Relaxed structures: UNi4Zn

In UNi4Zn, one Ni atom in 16 was replaced by Al, Co or Cu. All runs used one cell of 24 atoms, in which the atoms and the lattice relaxed.

UNi4Zn (F-43m), relaxed in optPBE-vdW (VASP):
{"group": "F-43m", "cell": {"a": 6.893}, "sites": [["Ni", "16e", 0.1238, 0.1238, 0.6238], ["U", "4a", 0, 0, 0], ["Zn", "4c", 0.25, 0.25, 0.25]]}

Al substituting for Ni in UNi4Zn (F-43m), 1 in 16, relaxed in r2SCAN (our DFT code):
{"group": "R3m", "cell": {"a": 9.697, "c": 11.717}, "sites": [["Al", "3a", 0, 0, 0.3776], ["Ni", "9b", 0.0837, 0.1673, 0.5396], ["Ni", "9b", 0.1678, 0.3357, 0.7104], ["Ni", "9b", 0.1699, 0.0849, 0.2124], ["Ni", "18c", 0.0021, 0.251, 0.8748], ["U", "3a", 0, 0, 0.0025], ["U", "9b", 0.1737, 0.3474, 0.3307], ["Zn", "3a", 0, 0, 0.7554], ["Zn", "9b", 0.0011, 0.5005, 0.7454]]}

Al substituting for Ni in UNi4Zn (F-43m), 1 in 16, relaxed in PBEsol (our DFT code):
{"group": "R3m", "cell": {"a": 9.656, "c": 11.673}, "sites": [["Al", "3a", 0, 0, 0.3776], ["Ni", "9b", 0.0836, 0.1672, 0.5403], ["Ni", "9b", 0.1678, 0.3357, 0.7102], ["Ni", "9b", 0.1695, 0.0848, 0.212], ["Ni", "18c", 0.0019, 0.251, 0.8747], ["U", "3a", 0, 0, 0.0021], ["U", "9b", 0.1735, 0.3471, 0.3308], ["Zn", "3a", 0, 0, 0.755], ["Zn", "9b", 0.0018, 0.5009, 0.7457]]}

Al substituting for Ni in UNi4Zn (F-43m), 1 in 16, relaxed in LDA (our DFT code):
{"group": "R3m", "cell": {"a": 9.564, "c": 11.555}, "sites": [["Al", "3a", 0, 0, 0.3781], ["Ni", "9b", 0.0836, 0.1672, 0.5407], ["Ni", "9b", 0.1684, 0.3368, 0.7102], ["Ni", "9b", 0.1696, 0.0848, 0.2124], ["Ni", "18c", 0.002, 0.251, 0.8744], ["U", "3a", 0, 0, 0.0019], ["U", "9b", 0.1735, 0.3471, 0.3308], ["Zn", "3a", 0, 0, 0.7551], ["Zn", "9b", 0.0019, 0.5009, 0.7455]]}

Al substituting for Ni in UNi4Zn (F-43m), 1 in 16, relaxed in optPBE-vdW (VASP):
{"group": "R3m", "cell": {"a": 9.846, "c": 11.879}, "sites": [["Al", "3a", 0, 0, 0.3778], ["Ni", "9b", 0.0836, 0.1672, 0.5396], ["Ni", "9b", 0.168, 0.336, 0.7103], ["Ni", "9b", 0.1696, 0.0848, 0.213], ["Ni", "18c", 0.0019, 0.2509, 0.8747], ["U", "3a", 0, 0, 0.0022], ["U", "9b", 0.1735, 0.3471, 0.3308], ["Zn", "3a", 0, 0, 0.7549], ["Zn", "9b", 0.0019, 0.5009, 0.7454]]}

Co substituting for Ni in UNi4Zn (F-43m), 1 in 16, relaxed in r2SCAN (our DFT code):
{"group": "R3m", "cell": {"a": 9.583, "c": 11.792}, "sites": [["Co", "3a", 0, 0, 0.3773], ["Ni", "9b", 0.0823, 0.1645, 0.5419], ["Ni", "9b", 0.1674, 0.3348, 0.7095], ["Ni", "9b", 0.1682, 0.0841, 0.2081], ["Ni", "18c", 0.0018, 0.2509, 0.8739], ["U", "3a", 0, 0, 0.9987], ["U", "9b", 0.0033, 0.5017, 0.0003], ["Zn", "3a", 0, 0, 0.748], ["Zn", "9b", 0.0001, 0.5, 0.751]]}

Co substituting for Ni in UNi4Zn (F-43m), 1 in 16, relaxed in PBEsol (our DFT code):
{"group": "R3m", "cell": {"a": 9.545, "c": 11.743}, "sites": [["Co", "3a", 0, 0, 0.3771], ["Ni", "9b", 0.0823, 0.1647, 0.5422], ["Ni", "9b", 0.1676, 0.3352, 0.7093], ["Ni", "9b", 0.1681, 0.084, 0.2082], ["Ni", "18c", 0.0016, 0.2509, 0.8738], ["U", "3a", 0, 0, 0.9988], ["U", "9b", 0.0033, 0.5016, 0.0004], ["Zn", "3a", 0, 0, 0.7482], ["Zn", "9b", 0, 0.5, 0.7509]]}

Co substituting for Ni in UNi4Zn (F-43m), 1 in 16, relaxed in LDA (our DFT code):
{"group": "R3m", "cell": {"a": 9.452, "c": 11.633}, "sites": [["Co", "3a", 0, 0, 0.3773], ["Ni", "9b", 0.0823, 0.1646, 0.5424], ["Ni", "9b", 0.1678, 0.3355, 0.7092], ["Ni", "9b", 0.1681, 0.0841, 0.2083], ["Ni", "18c", 0.0017, 0.2509, 0.8736], ["U", "3a", 0, 0, 0.9987], ["U", "9b", 0.0034, 0.5017, 0.0004], ["Zn", "3a", 0, 0, 0.7481], ["Zn", "9b", 0.0001, 0.5001, 0.751]]}

Co substituting for Ni in UNi4Zn (F-43m), 1 in 16, relaxed in optPBE-vdW (VASP):
{"group": "R3m", "cell": {"a": 9.727, "c": 11.971}, "sites": [["Co", "3a", 0, 0, 0.3771], ["Ni", "9b", 0.0823, 0.1647, 0.542], ["Ni", "9b", 0.1675, 0.335, 0.7093], ["Ni", "9b", 0.1681, 0.084, 0.2083], ["Ni", "18c", 0.0016, 0.2509, 0.8738], ["U", "3a", 0, 0, 0.9988], ["U", "9b", 0.0035, 0.5017, 0.0004], ["Zn", "3a", 0, 0, 0.7481], ["Zn", "9b", 0, 0.5, 0.751]]}

Cu substituting for Ni in UNi4Zn (F-43m), 1 in 16, relaxed in r2SCAN (our DFT code):
{"group": "R3m", "cell": {"a": 9.638, "c": 11.743}, "sites": [["Cu", "3a", 0, 0, 0.3749], ["Ni", "9b", 0.0027, 0.5014, 0.377], ["Ni", "9b", 0.0829, 0.1658, 0.54], ["Ni", "9b", 0.169, 0.0845, 0.2072], ["Ni", "18c", 0.002, 0.251, 0.8759], ["U", "3a", 0, 0, 0.0016], ["U", "9b", 0.1693, 0.3386, 0.3325], ["Zn", "3a", 0, 0, 0.7529], ["Zn", "9b", 0.1667, 0.3333, 0.0818]]}

Cu substituting for Ni in UNi4Zn (F-43m), 1 in 16, relaxed in PBEsol (our DFT code):
{"group": "R3m", "cell": {"a": 9.599, "c": 11.696}, "sites": [["Cu", "3a", 0, 0, 0.3749], ["Ni", "9b", 0.0029, 0.5015, 0.3768], ["Ni", "9b", 0.0829, 0.1659, 0.54], ["Ni", "9b", 0.1687, 0.0844, 0.2072], ["Ni", "18c", 0.0018, 0.2509, 0.876], ["U", "3a", 0, 0, 0.0015], ["U", "9b", 0.1692, 0.3385, 0.3325], ["Zn", "3a", 0, 0, 0.7526], ["Zn", "9b", 0.0002, 0.5001, 0.7485]]}

Cu substituting for Ni in UNi4Zn (F-43m), 1 in 16, relaxed in LDA (our DFT code):
{"group": "R3m", "cell": {"a": 9.505, "c": 11.58}, "sites": [["Cu", "3a", 0, 0, 0.3745], ["Ni", "9b", 0.004, 0.502, 0.377], ["Ni", "9b", 0.0829, 0.1658, 0.5395], ["Ni", "9b", 0.1688, 0.0844, 0.2069], ["Ni", "18c", 0.0019, 0.2509, 0.8764], ["U", "3a", 0, 0, 0.0017], ["U", "9b", 0.1693, 0.3386, 0.3324], ["Zn", "3a", 0, 0, 0.7529], ["Zn", "9b", 0, 0.5, 0.7484]]}

Cu substituting for Ni in UNi4Zn (F-43m), 1 in 16, relaxed in optPBE-vdW (VASP):
{"group": "R3m", "cell": {"a": 9.784, "c": 11.917}, "sites": [["Cu", "3a", 0, 0, 0.3752], ["Ni", "9b", 0.002, 0.501, 0.3768], ["Ni", "9b", 0.083, 0.1659, 0.5404], ["Ni", "9b", 0.1688, 0.0844, 0.2075], ["Ni", "18c", 0.0018, 0.2509, 0.8757], ["U", "3a", 0, 0, 0.0014], ["U", "9b", 0.1693, 0.3387, 0.3325], ["Zn", "3a", 0, 0, 0.7527], ["Zn", "9b", 0.0003, 0.5001, 0.7484]]}
